Relaxed structures: KNaSbNbO6

Biaxial strain was applied to KNaSbNbO6 in the (110) plane. Positive strain is tensile. The atoms and the rest of the lattice relaxed, so that the only stress is the imposed one.

KNaSbNbO6 (F-43m), -1.5% biaxial strain in the (110) plane, relaxed in PBE (VASP):
{"group": "Imm2", "cell": {"a": 5.56, "b": 5.7, "c": 7.863}, "sites": [["K", "2b", 0, 0.5, 0.7502], ["Na", "2b", 0, 0.5, 0.2519], ["Nb", "2a", 0, 0, 0.9999], ["O", "2a", 0, 0, 0.2491], ["O", "2a", 0, 0, 0.7504], ["O", "8e", 0.2498, 0.2491, 0.9996], ["Sb", "2a", 0, 0, 0.4999]]}

KNaSbNbO6 (F-43m), +1.5% biaxial strain in the (110) plane, relaxed in PBE (VASP):
{"group": "Imm2", "cell": {"a": 5.592, "b": 5.73, "c": 8.103}, "sites": [["K", "2b", 0, 0.5, 0.2498], ["Na", "2b", 0, 0.5, 0.7466], ["Nb", "2a", 0, 0, 0.9999], ["O", "2a", 0, 0, 0.2497], ["O", "2a", 0, 0, 0.7512], ["O", "8e", 0.2496, 0.2486, 0.0007], ["Sb", "2a", 0, 0, 0.5]]}

KNaSbNbO6 (F-43m), +3% biaxial strain in the (110) plane, relaxed in PBE (VASP):
{"group": "Imm2", "cell": {"a": 5.541, "b": 5.814, "c": 8.223}, "sites": [["K", "2b", 0, 0.5, 0.2493], ["Na", "2b", 0, 0.5, 0.7402], ["Nb", "2a", 0, 0, 0.9988], ["O", "2a", 0, 0, 0.2508], ["O", "2a", 0, 0, 0.7526], ["O", "8e", 0.2499, 0.2523, 0.5022], ["Sb", "2a", 0, 0, 0.4992]]}

KNaSbNbO6 (F-43m), +3% biaxial strain in the (110) plane, other dimensions held, relaxed in PBE (VASP):
{"group": "Imm2", "cell": {"a": 5.645, "b": 5.814, "c": 8.223}, "sites": [["K", "2b", 0, 0.5, 0.2496], ["Na", "2b", 0, 0.5, 0.7416], ["Nb", "2a", 0, 0, 0.9993], ["O", "2a", 0, 0, 0.2503], ["O", "2a", 0, 0, 0.7525], ["O", "8e", 0.2497, 0.2478, 0.0018], ["Sb", "2a", 0, 0, 0.4995]]}
